Relaxed structures: GeSe2

In GeSe2, one Se atom in 32 was replaced by S, Sn or Bi. All runs used one cell of 48 atoms, in which the atoms and the lattice relaxed.

GeSe2 (I-42d), relaxed in r2SCAN+rVV10:
{"group": "I-42d", "cell": {"a": 5.798, "c": 9.63}, "sites": [["Ge", "4a", 0, 0, 0], ["Se", "8d", 0.2474, 0.25, 0.125]]}

S substituting for Se in GeSe2 (I-42d), 1 in 32, relaxed in HSE06:
{"group": "C2", "cell": {"a": 22.449, "b": 12.024, "c": 11.994, "beta": 122.14}, "sites": [["Ge", "4c", 0.0609, 0.0633, 0.4401], ["Ge", "4c", 0.0623, 0.5619, 0.937], ["Ge", "4c", 0.0625, 0.0625, 0.9366], ["Ge", "4c", 0.0627, 0.5621, 0.4381], ["Ge", "4c", 0.1866, 0.8123, 0.5632], ["Ge", "4c", 0.1871, 0.8121, 0.0621], ["Ge", "4c", 0.1874, 0.3125, 0.0623], ["Ge", "4c", 0.1878, 0.3121, 0.5627], ["S", "2b", 0, 0.9581, 0.5], ["Se", "2a", 0, 0.4457, 0], ["Se", "2a", 0, 0.9469, 0], ["Se", "2b", 0, 0.4457, 0.5], ["Se", "4c", 0.0002, 0.6778, 0.2504], ["Se", "4c", 0.0008, 0.1782, 0.7485], ["Se", "4c", 0.1223, 0.9371, 0.3851], ["Se", "4c", 0.1244, 0.687, 0.1154], ["Se", "4c", 0.1246, 0.6866, 0.6171], ["Se", "4c", 0.1246, 0.1873, 0.1153], ["Se", "4c", 0.125, 0.937, 0.8835], ["Se", "4c", 0.125, 0.1884, 0.6177], ["Se", "4c", 0.1253, 0.4374, 0.8838], ["Se", "4c", 0.1255, 0.4373, 0.3846], ["Se", "4c", 0.2491, 0.6966, 0.4995], ["Se", "4c", 0.2493, 0.9279, 0.2498], ["Se", "4c", 0.2499, 0.6962, 0.9999], ["Se", "4c", 0.2499, 0.9283, 0.7502]]}

S substituting for Se in GeSe2 (I-42d), 1 in 32, relaxed in PBEsol:
{"group": "C2", "cell": {"a": 22.354, "b": 11.596, "c": 11.569, "beta": 121.03}, "sites": [["Ge", "4c", 0.0609, 0.0634, 0.44], ["Ge", "4c", 0.0622, 0.5618, 0.9369], ["Ge", "4c", 0.0626, 0.0625, 0.9369], ["Ge", "4c", 0.0628, 0.5623, 0.4383], ["Ge", "4c", 0.1866, 0.8121, 0.5634], ["Ge", "4c", 0.1871, 0.812, 0.0619], ["Ge", "4c", 0.1874, 0.3125, 0.0624], ["Ge", "4c", 0.1879, 0.312, 0.5626], ["S", "2b", 0, 0.9496, 0.5], ["Se", "2a", 0, 0.4361, 0], ["Se", "2a", 0, 0.9375, 0], ["Se", "2b", 0, 0.4366, 0.5], ["Se", "4c", 0.0004, 0.6871, 0.2503], ["Se", "4c", 0.0008, 0.1876, 0.7488], ["Se", "4c", 0.1222, 0.9367, 0.3759], ["Se", "4c", 0.1244, 0.687, 0.1246], ["Se", "4c", 0.1247, 0.1874, 0.1249], ["Se", "4c", 0.1247, 0.6864, 0.6269], ["Se", "4c", 0.125, 0.1885, 0.6269], ["Se", "4c", 0.1252, 0.9374, 0.8744], ["Se", "4c", 0.1253, 0.4374, 0.8745], ["Se", "4c", 0.1256, 0.4374, 0.3755], ["Se", "4c", 0.249, 0.6873, 0.4993], ["Se", "4c", 0.2493, 0.937, 0.2497], ["Se", "4c", 0.2499, 0.6869, 0.9996], ["Se", "4c", 0.25, 0.4377, 0.2499]]}

S substituting for Se in GeSe2 (I-42d), 1 in 32, relaxed in r2SCAN:
{"group": "C2", "cell": {"a": 22.415, "b": 11.917, "c": 11.889, "beta": 121.89}, "sites": [["Ge", "4c", 0.0609, 0.0632, 0.4402], ["Ge", "4c", 0.0623, 0.5618, 0.9369], ["Ge", "4c", 0.0624, 0.0624, 0.9365], ["Ge", "4c", 0.0627, 0.5622, 0.4382], ["Ge", "4c", 0.1866, 0.8123, 0.5632], ["Ge", "4c", 0.187, 0.8121, 0.0619], ["Ge", "4c", 0.1874, 0.3124, 0.0623], ["Ge", "4c", 0.1879, 0.312, 0.5628], ["S", "2b", 0, 0.9557, 0.5], ["Se", "2a", 0, 0.4431, 0], ["Se", "2a", 0, 0.9444, 0], ["Se", "2b", 0, 0.4433, 0.5], ["Se", "4c", 0.0003, 0.6802, 0.2504], ["Se", "4c", 0.0007, 0.1807, 0.7485], ["Se", "4c", 0.1223, 0.9371, 0.3827], ["Se", "4c", 0.1244, 0.687, 0.1178], ["Se", "4c", 0.1244, 0.687, 0.6195], ["Se", "4c", 0.1246, 0.1872, 0.1177], ["Se", "4c", 0.1249, 0.937, 0.8807], ["Se", "4c", 0.1251, 0.1883, 0.6203], ["Se", "4c", 0.1253, 0.4373, 0.8813], ["Se", "4c", 0.1256, 0.4374, 0.3824], ["Se", "4c", 0.2491, 0.6941, 0.4995], ["Se", "4c", 0.2492, 0.9303, 0.2497], ["Se", "4c", 0.2499, 0.6938, 0.9997], ["Se", "4c", 0.25, 0.4308, 0.2498]]}

S substituting for Se in GeSe2 (I-42d), 1 in 32, relaxed in r2SCAN+rVV10:
{"group": "C2", "cell": {"a": 22.418, "b": 11.596, "c": 11.574, "beta": 120.98}, "sites": [["Ge", "4c", 0.0609, 0.0631, 0.4402], ["Ge", "4c", 0.0623, 0.5618, 0.9369], ["Ge", "4c", 0.0624, 0.0624, 0.9365], ["Ge", "4c", 0.0627, 0.5624, 0.4383], ["Ge", "4c", 0.1867, 0.8123, 0.5632], ["Ge", "4c", 0.187, 0.8121, 0.0616], ["Ge", "4c", 0.1874, 0.3124, 0.0624], ["Ge", "4c", 0.1879, 0.3118, 0.5629], ["S", "2b", 0, 0.9504, 0.5], ["Se", "2a", 0, 0.4377, 0], ["Se", "2a", 0, 0.9389, 0], ["Se", "2b", 0, 0.4382, 0.5], ["Se", "4c", 0.0003, 0.6857, 0.2503], ["Se", "4c", 0.0005, 0.1861, 0.7485], ["Se", "4c", 0.1224, 0.9372, 0.3773], ["Se", "4c", 0.1243, 0.6876, 0.6248], ["Se", "4c", 0.1246, 0.687, 0.1232], ["Se", "4c", 0.1247, 0.187, 0.1232], ["Se", "4c", 0.1247, 0.9371, 0.875], ["Se", "4c", 0.1252, 0.4372, 0.8758], ["Se", "4c", 0.1252, 0.188, 0.6258], ["Se", "4c", 0.1255, 0.4373, 0.3771], ["Se", "4c", 0.2492, 0.6886, 0.4997], ["Se", "4c", 0.2492, 0.9357, 0.2497], ["Se", "4c", 0.2498, 0.6884, 0.9995], ["Se", "4c", 0.2499, 0.4363, 0.2499]]}

Sn substituting for Se in GeSe2 (I-42d), 1 in 32, relaxed in HSE06:
48
Lattice="0.0991 -11.9367 0.0355 -12.0211 0.1 -0.0836 5.9904 -5.9871 -9.5488" pbc="T T T"
Ge 0.069 -11.904 -9.566
Ge -5.836 -11.832 -9.563
Se 4.506 -16.214 -8.628
Se -1.323 -16.392 -8.401
Se 1.442 -13.425 -8.388
Se -1.36 -10.446 -8.358
Se 4.805 -10.302 -8.407
Se 1.374 -7.437 -8.428
Se -4.559 -13.349 -8.303
Se -4.686 -6.953 -8.186
Ge -6.04 -14.916 -7.218
Ge 0.058 -14.912 -7.161
Ge 0.032 -8.934 -7.183
Ge -5.919 -8.753 -7.158
Se -7.553 -13.362 -6.181
Se 1.519 -10.333 -5.972
Se -4.452 -10.199 -5.999
Se -7.56 -7.456 -6.04
Se 1.487 -4.367 -6.016
Se -1.483 -13.641 -5.939
Se -1.419 -7.522 -5.945
Sn -5.199 -5.041 -5.642
Ge -3.078 -3.255 -4.873
Ge 3.045 -14.827 -4.844
Ge 3.003 -8.974 -4.729
Ge -2.887 -8.931 -4.741
Se -7.582 -10.353 -3.651
Se -7.581 -4.22 -3.705
Se -4.269 -13.504 -3.647
Se -1.526 -10.487 -3.609
Se 1.678 -7.391 -3.566
Se 1.648 -13.435 -3.537
Se -1.471 -4.391 -3.469
Se -4.218 -7.46 -3.437
Ge -8.877 -5.851 -2.477
Ge -2.938 -12.004 -2.434
Ge -8.963 -11.85 -2.429
Ge -2.804 -5.902 -2.293
Se -4.443 -10.575 -1.268
Se -10.428 -10.405 -1.257
Se -7.386 -7.266 -1.317
Se -10.352 -4.452 -1.262
Se -1.462 -1.401 -1.261
Se -7.591 -1.345 -1.274
Se -4.412 -4.528 -1.199
Se -1.393 -7.309 -1.04
Ge -6.05 0.008 -0.084
Ge -0.041 -11.794 -0.025

Sn substituting for Se in GeSe2 (I-42d), 1 in 32, relaxed in PBEsol:
48
Lattice="0.0747 -11.4836 0.0283 -11.5255 0.0757 -0.0699 5.7453 -5.7559 -9.6669" pbc="T T T"
Ge -5.578 -11.44 -9.693
Se 4.221 -15.582 -8.689
Se -1.401 -15.714 -8.518
Se 1.496 -12.879 -8.48
Se -1.445 -10.032 -8.489
Se 4.512 -9.935 -8.538
Se 1.419 -7.126 -8.481
Se -4.235 -12.866 -8.391
Se -4.356 -6.713 -8.27
Ge -5.757 -14.376 -7.25
Ge 0.06 -14.326 -7.251
Ge 0.007 -8.602 -7.273
Ge -5.666 -8.473 -7.256
Se -7.245 -12.742 -6.272
Se -7.326 -7.127 -6.183
Se 1.452 -4.303 -6.089
Se -1.425 -13.012 -5.993
Se 1.401 -10.084 -6.038
Se -4.297 -9.97 -6.03
Se -1.396 -7.136 -6.019
Sn -5.011 -5.038 -5.689
Ge -2.968 -3.15 -4.961
Ge 2.922 -14.238 -4.924
Ge 2.84 -8.666 -4.797
Ge -2.78 -8.616 -4.788
Se -4.217 -12.963 -3.729
Se -7.171 -9.97 -3.673
Se 1.49 -7.074 -3.658
Se -7.118 -4.03 -3.723
Se 1.458 -12.92 -3.6
Se -1.349 -10.078 -3.611
Se -1.31 -4.2 -3.524
Se -4.167 -7.204 -3.45
Ge -2.829 -11.555 -2.456
Ge -8.496 -5.649 -2.53
Ge -8.609 -11.422 -2.443
Ge -2.689 -5.658 -2.325
Se -4.301 -10.081 -1.283
Se -7.092 -7.126 -1.328
Se -9.945 -4.212 -1.312
Se -1.387 -1.466 -1.258
Se -10.001 -9.928 -1.24
Se -4.268 -4.235 -1.238
Se -7.293 -1.431 -1.249
Se -1.381 -7.156 -1.051
Ge -5.821 0.001 -0.057
Ge -0.055 -11.355 0
Ge -5.699 -5.691 -0.025

Sn substituting for Se in GeSe2 (I-42d), 1 in 32, relaxed in r2SCAN:
48
Lattice="0.0805 -11.8238 0.0394 -11.8859 0.0814 -0.0869 5.9119 -5.9187 -9.5774" pbc="T T T"
Ge 0.044 -11.785 -9.594
Ge -5.786 -11.731 -9.607
Se 4.404 -16.065 -8.623
Se -1.374 -16.217 -8.411
Se 1.44 -13.29 -8.416
Se -4.486 -13.234 -8.35
Se -1.399 -10.34 -8.382
Se 4.699 -10.212 -8.426
Se 1.37 -7.353 -8.437
Se -4.603 -6.924 -8.236
Ge -5.975 -14.783 -7.24
Ge 0.042 -14.759 -7.178
Ge 0.011 -8.846 -7.2
Ge -5.869 -8.694 -7.188
Se -7.47 -13.211 -6.196
Se -7.502 -7.376 -6.072
Se 1.478 -10.267 -5.985
Se -4.424 -10.151 -6.009
Se -1.432 -7.421 -5.958
Se 1.477 -4.347 -6.038
Se -1.469 -13.463 -5.944
Sn -5.125 -5.025 -5.679
Ge 3.003 -14.677 -4.859
Ge -3.045 -3.211 -4.901
Ge -2.877 -8.854 -4.75
Ge 2.951 -8.892 -4.742
Se -4.279 -13.366 -3.662
Se -7.479 -10.267 -3.658
Se -7.452 -4.188 -3.717
Se 1.587 -13.302 -3.552
Se -1.498 -10.384 -3.602
Se 1.617 -7.311 -3.579
Se -1.438 -4.352 -3.492
Se -4.225 -7.404 -3.435
Ge -8.783 -5.807 -2.491
Ge -2.933 -11.89 -2.433
Ge -8.877 -11.752 -2.435
Ge -2.787 -5.844 -2.308
Se -4.43 -10.448 -1.263
Se -10.331 -10.297 -1.26
Se -7.32 -7.239 -1.312
Se -10.246 -4.389 -1.277
Se -7.51 -1.375 -1.268
Se -1.455 -1.42 -1.259
Se -4.378 -4.455 -1.202
Se -1.386 -7.27 -1.061
Ge -5.995 0.003 -0.071
Ge -0.058 -11.693 -0.017

Sn substituting for Se in GeSe2 (I-42d), 1 in 32, relaxed in r2SCAN+rVV10:
48
Lattice="0.039 -11.4954 0.0369 -11.5157 0.0399 -0.1025 5.6968 -5.7374 -9.6976" pbc="T T T"
Ge -5.648 -11.442 -9.772
Ge -0.024 -11.45 -9.721
Ge -0.129 -5.745 -9.748
Se 4.156 -15.626 -8.689
Se -1.478 -15.739 -8.498
Se -4.318 -12.895 -8.497
Se 1.404 -12.906 -8.527
Se -1.484 -10.041 -8.491
Se 4.433 -9.95 -8.536
Se 1.35 -7.134 -8.518
Se -4.413 -6.825 -8.421
Ge -5.817 -14.398 -7.347
Ge -0.012 -14.332 -7.267
Ge -0.04 -8.6 -7.29
Ge -5.727 -8.509 -7.321
Se -7.276 -12.802 -6.293
Se -7.327 -7.159 -6.196
Se 1.375 -10.056 -6.061
Se -4.33 -9.965 -6.086
Se 1.424 -4.277 -6.112
Se -1.461 -13.001 -6.002
Se -1.44 -7.153 -6.026
Sn -4.925 -4.975 -5.812
Ge -2.969 -3.099 -4.966
Ge 2.877 -14.258 -4.928
Ge 2.818 -8.658 -4.814
Ge -2.843 -8.619 -4.812
Se -7.137 -4.098 -3.793
Se -4.271 -12.969 -3.71
Se -7.209 -10.014 -3.721
Se 1.445 -12.928 -3.6
Se -1.432 -10.084 -3.627
Se 1.48 -7.093 -3.639
Se -1.36 -4.232 -3.553
Se -4.21 -7.221 -3.463
Ge -8.516 -5.678 -2.558
Ge -2.895 -11.551 -2.453
Ge -8.629 -11.46 -2.48
Ge -2.734 -5.684 -2.354
Se -4.358 -10.096 -1.262
Se -10.044 -9.991 -1.29
Se -7.122 -7.126 -1.326
Se -9.944 -4.238 -1.328
Se -7.276 -1.426 -1.271
Se -1.424 -1.444 -1.27
Se -4.278 -4.272 -1.222
Se -1.367 -7.14 -1.11
Ge -0.086 -11.391 -0.014

Bi substituting for Se in GeSe2 (I-42d), 1 in 32, spin-polarized, relaxed in HSE06:
48
Lattice="0.0026 -11.9848 0.0005 -12.0363 0.0027 -0.0897 5.9457 -5.9933 -9.5737" pbc="T T T"
Ge -6.037 -11.986 -9.638
Ge -0.061 -11.975 -9.601
Se 4.437 -16.398 -8.573
Se -4.764 -7.425 -8.524
Se -1.466 -16.432 -8.403
Se -4.702 -13.505 -8.435
Se 1.335 -13.479 -8.415
Se -1.447 -10.48 -8.386
Se 4.591 -10.48 -8.368
Se 1.306 -7.452 -8.445
Ge -6.125 -15.069 -7.315
Ge -6.08 -8.962 -7.271
Ge -0.039 -14.968 -7.182
Ge -0.044 -8.965 -7.222
Se -7.61 -13.603 -6.155
Se -4.556 -10.313 -6.05
Se -7.583 -7.566 -6.088
Se 1.463 -10.335 -6.004
Se -1.528 -7.567 -6.003
Bi -4.56 -4.916 -6.047
Se 1.458 -4.393 -6.002
Se -1.507 -13.609 -5.942
Ge 2.961 -14.966 -4.823
Ge -3.036 -8.961 -4.826
Ge 2.967 -8.966 -4.782
Ge -2.987 -3.091 -4.777
Se -4.41 -13.514 -3.658
Se -7.668 -10.479 -3.707
Se -7.648 -4.445 -3.695
Se 1.586 -13.48 -3.588
Se -1.671 -10.48 -3.641
Se 1.616 -7.452 -3.562
Se -4.352 -7.422 -3.573
Se -1.514 -4.417 -3.43
Ge -9.055 -11.974 -2.493
Ge -3.077 -11.989 -2.459
Ge -8.996 -5.97 -2.464
Ge -2.919 -5.953 -2.339
Se -10.562 -10.577 -1.314
Se -4.566 -10.579 -1.265
Se -7.499 -7.357 -1.26
Se -10.493 -4.583 -1.26
Se -7.565 -1.365 -1.261
Se -1.542 -1.388 -1.298
Se -4.497 -4.588 -1.206
Se -1.484 -7.384 -1.134
Ge -6.062 -11.964 -0.059
Ge -0.105 -11.943 -0.09

Bi substituting for Se in GeSe2 (I-42d), 1 in 32, spin-polarized, relaxed in r2SCAN:
48
Lattice="0.0014 -11.8663 -0.0003 -11.9129 0.0014 -0.0865 5.887 -5.9342 -9.6028" pbc="T T T"
Ge -5.968 -11.868 -9.664
Ge -0.059 -11.859 -9.632
Se 4.363 -16.242 -8.591
Se -4.681 -7.362 -8.557
Se -4.62 -13.375 -8.456
Se 1.324 -7.373 -8.462
Se -1.486 -16.265 -8.428
Se 1.353 -13.346 -8.441
Se -1.463 -10.376 -8.415
Se 4.514 -10.379 -8.395
Ge -6.062 -14.921 -7.33
Ge -6.017 -8.877 -7.29
Ge -0.039 -14.817 -7.203
Ge -0.043 -8.878 -7.244
Se -7.532 -13.435 -6.171
Se -4.51 -10.248 -6.063
Se -7.505 -7.462 -6.107
Bi -4.514 -4.908 -6.06
Se -1.49 -13.439 -5.959
Se 1.446 -10.266 -6.021
Se -1.514 -7.464 -6.022
Se 1.445 -4.379 -6.021
Ge 2.932 -14.816 -4.84
Ge -3.002 -8.879 -4.837
Ge 2.936 -8.878 -4.798
Ge -2.96 -3.057 -4.796
Se -4.398 -13.375 -3.671
Se -7.557 -10.374 -3.714
Se -7.534 -4.395 -3.701
Se 1.54 -13.346 -3.601
Se -1.619 -10.379 -3.646
Se -4.337 -7.364 -3.571
Se 1.568 -7.374 -3.58
Se -1.469 -4.374 -3.45
Ge -8.961 -11.857 -2.497
Ge -3.049 -11.869 -2.463
Ge -8.903 -5.911 -2.472
Ge -2.886 -5.892 -2.348
Se -10.451 -10.443 -1.314
Se -4.527 -10.441 -1.268
Se -7.422 -7.319 -1.267
Se -10.378 -4.507 -1.258
Se -7.485 -1.386 -1.261
Se -1.528 -1.404 -1.296
Se -4.453 -4.511 -1.211
Se -1.466 -7.338 -1.141
Ge -6.003 -11.845 -0.055
Ge -0.105 -11.824 -0.09

Bi substituting for Se in GeSe2 (I-42d), 1 in 32, spin-polarized, relaxed in r2SCAN+rVV10:
48
Lattice="-0.0001 -11.5331 -0.0008 -11.5592 -0.0001 -0.0848 5.7138 -5.7671 -9.7204" pbc="T T T"
Ge -5.789 -11.533 -9.791
Ge -0.064 -11.526 -9.753
Se 4.175 -15.786 -8.676
Se -4.47 -7.172 -8.666
Se -4.413 -12.991 -8.564
Se 1.351 -7.163 -8.551
Se -1.515 -15.8 -8.525
Se 1.375 -12.964 -8.542
Se -1.49 -10.083 -8.521
Se 4.311 -10.087 -8.511
Ge -5.871 -14.499 -7.415
Ge -5.836 -8.639 -7.383
Ge -0.042 -14.393 -7.289
Ge -0.041 -8.637 -7.33
Se -7.302 -12.988 -6.243
Se -7.286 -7.197 -6.188
Se 1.403 -10.055 -6.094
Se -4.375 -10.036 -6.136
Se -1.466 -7.196 -6.087
Bi -4.38 -4.843 -6.133
Se 1.405 -4.313 -6.094
Se -1.451 -12.99 -6.033
Ge 2.851 -14.393 -4.901
Ge -2.913 -8.639 -4.89
Ge 2.848 -8.637 -4.859
Ge -2.881 -2.967 -4.859
Se -7.261 -10.083 -3.752
Se -4.337 -12.989 -3.713
Se -1.501 -10.086 -3.676
Se -7.235 -4.267 -3.75
Se 1.433 -12.966 -3.647
Se -4.28 -7.175 -3.604
Se 1.457 -7.162 -3.639
Se -1.367 -4.252 -3.512
Ge -8.689 -11.526 -2.52
Ge -2.962 -11.532 -2.483
Ge -8.635 -5.747 -2.51
Ge -2.807 -5.725 -2.387
Se -10.133 -10.086 -1.32
Se -4.405 -10.083 -1.278
Se -7.206 -7.183 -1.284
Se -10.063 -4.315 -1.278
Se -7.262 -1.416 -1.265
Se -1.483 -1.426 -1.297
Se -1.424 -7.192 -1.168
Se -4.333 -4.319 -1.235
Ge -0.099 -11.492 -0.081
Ge -5.831 -11.514 -0.043
